Relaxed structures: HfTiS4

In HfTiS4, every Hf atom was replaced by Zr, Mo or Sn. Each began in the structure of HfTiS4, and the atoms and the lattice relaxed within its symmetry.

HfTiS4 (P-4m2), unstable to distortion according to a learned potential, relaxed in PBEsol (VASP):
{"group": "P-4m2", "cell": {"a": 4.252, "c": 6.177}, "sites": [["Hf", "1a", 0, 0, 0], ["S", "2g", 0, 0.5, 0.2086], ["S", "2g", 0, 0.5, 0.6907], ["Ti", "1c", 0.5, 0.5, 0.5]]}

ZrTiS4 (P-4m2), unstable to distortion according to a learned potential, relaxed in PBEsol (VASP):
{"group": "P-4m2", "cell": {"a": 4.27, "c": 6.187}, "sites": [["S", "2g", 0, 0.5, 0.2121], ["S", "2g", 0, 0.5, 0.69], ["Ti", "1c", 0.5, 0.5, 0.5], ["Zr", "1a", 0, 0, 0]]}

SnTiS4 (P-4m2), unstable to distortion according to a learned potential, relaxed in PBEsol (VASP):
{"group": "P-4m2", "cell": {"a": 4.224, "c": 6.613}, "sites": [["S", "2g", 0, 0.5, 0.2055], ["S", "2g", 0, 0.5, 0.6613], ["Sn", "1a", 0, 0, 0], ["Ti", "1c", 0.5, 0.5, 0.5]]}
